Relaxed structures: SnSbCl

In SnSbCl, every Sn atom was replaced by Ti, V, Ge or Pb. Each began in the structure of SnSbCl, and the atoms and the lattice relaxed within its symmetry.

SnSbCl (P3m1), unstable to distortion according to a learned potential, relaxed in PBEsol:
{"group": "P3m1", "cell": {"a": 4.302, "c": 5.531}, "sites": [["Cl", "1c", "2/3", "1/3", 0.6951], ["Sb", "1b", "1/3", "2/3", 0.2709], ["Sn", "1a", 0, 0, 0.034]]}

GeSbCl (P3m1), held on the lattice of SnSbCl, relaxed in PBEsol:
{"group": "P3m1", "cell": {"a": 4.302, "c": 5.531}, "sites": [["Cl", "1c", "2/3", "1/3", 0.6831], ["Ge", "1a", 0, 0, 0.0591], ["Sb", "1b", "1/3", "2/3", 0.2577]]}
